Relaxed structures: V6WSi

One point defect at a time was put into V6WSi: Si vacancy; V vacancy. The perfect cell has 32 atoms. Its lattice was held, and the atoms relaxed.

A neutral Si vacancy in V6WSi (Pm-3), 32-atom cell, relaxed in r2SCAN:
{"group": "Im-3", "cell": {"a": 9.516}, "sites": [["Si", "6b", 0, 0, 0.5], ["V", "24g", 0, 0.1237, 0.2562], ["V", "24g", 0, 0.3742, 0.2509], ["W", "8c", 0.25, 0.25, 0.25]]}

A neutral Si vacancy in V6WSi (Pm-3), 32-atom cell, relaxed in PBEsol:
{"group": "Im-3", "cell": {"a": 9.455}, "sites": [["Si", "6b", 0, 0, 0.5], ["V", "24g", 0, 0.123, 0.2549], ["V", "24g", 0, 0.3741, 0.2505], ["W", "8c", 0.25, 0.25, 0.25]]}

A neutral Si vacancy in V6WSi (Pm-3), 32-atom cell, relaxed in r2SCAN+SOC:
{"group": "Im-3", "cell": {"a": 9.513}, "sites": [["Si", "6b", 0, 0, 0.5], ["V", "24g", 0, 0.1238, 0.2563], ["V", "24g", 0, 0.3742, 0.251], ["W", "8c", 0.25, 0.25, 0.25]]}

A neutral V vacancy in V6WSi (Pm-3), 32-atom cell, relaxed in r2SCAN:
{"group": "Imm2", "cell": {"a": 9.516, "b": 9.516, "c": 9.516}, "sites": [["Si", "4c", 0.243, 0.5, 0.2503], ["Si", "4c", 0.2468, 0, 0.2506], ["V", "2a", 0, 0, 0.121], ["V", "2a", 0, 0, 0.3843], ["V", "2a", 0, 0, 0.8402], ["V", "2b", 0, 0.5, 0.1273], ["V", "2b", 0, 0.5, 0.3755], ["V", "2b", 0, 0.5, 0.6222], ["V", "2b", 0, 0.5, 0.8756], ["V", "8e", 0.1219, 0.2476, 0.2537], ["V", "8e", 0.13, 0.2556, 0.7515], ["V", "8e", 0.2458, 0.3752, 0.0003], ["V", "8e", 0.2494, 0.1234, 0.9975], ["W", "4d", 0, 0.2404, 0.5089], ["W", "4d", 0, 0.2445, 0.9982]]}

A neutral V vacancy in V6WSi (Pm-3), 32-atom cell, relaxed in PBEsol:
{"group": "Imm2", "cell": {"a": 9.455, "b": 9.455, "c": 9.455}, "sites": [["Si", "4c", 0.2438, 0.5, 0.25], ["Si", "4c", 0.2471, 0, 0.2503], ["V", "2a", 0, 0, 0.1206], ["V", "2a", 0, 0, 0.384], ["V", "2a", 0, 0, 0.841], ["V", "2b", 0, 0.5, 0.1271], ["V", "2b", 0, 0.5, 0.3751], ["V", "2b", 0, 0.5, 0.6222], ["V", "2b", 0, 0.5, 0.8761], ["V", "8e", 0.1224, 0.2478, 0.2536], ["V", "8e", 0.1303, 0.2552, 0.7515], ["V", "8e", 0.2462, 0.3757, 0.0004], ["V", "8e", 0.2498, 0.1232, 0.9977], ["W", "4d", 0, 0.2406, 0.5091], ["W", "4d", 0, 0.2447, 0.9983]]}

A neutral V vacancy in V6WSi (Pm-3), 32-atom cell, relaxed in r2SCAN+SOC:
{"group": "Imm2", "cell": {"a": 9.513, "b": 9.513, "c": 9.513}, "sites": [["Si", "4c", 0.2431, 0.5, 0.2504], ["Si", "4c", 0.2468, 0, 0.2506], ["V", "2a", 0, 0, 0.1211], ["V", "2a", 0, 0, 0.3842], ["V", "2a", 0, 0, 0.8407], ["V", "2b", 0, 0.5, 0.1272], ["V", "2b", 0, 0.5, 0.3754], ["V", "2b", 0, 0.5, 0.6222], ["V", "2b", 0, 0.5, 0.8757], ["V", "8e", 0.122, 0.2476, 0.2536], ["V", "8e", 0.1298, 0.2556, 0.7515], ["V", "8e", 0.246, 0.3751, 0.0003], ["V", "8e", 0.2494, 0.1235, 0.9975], ["W", "4d", 0, 0.2405, 0.5088], ["W", "4d", 0, 0.2446, 0.9982]]}
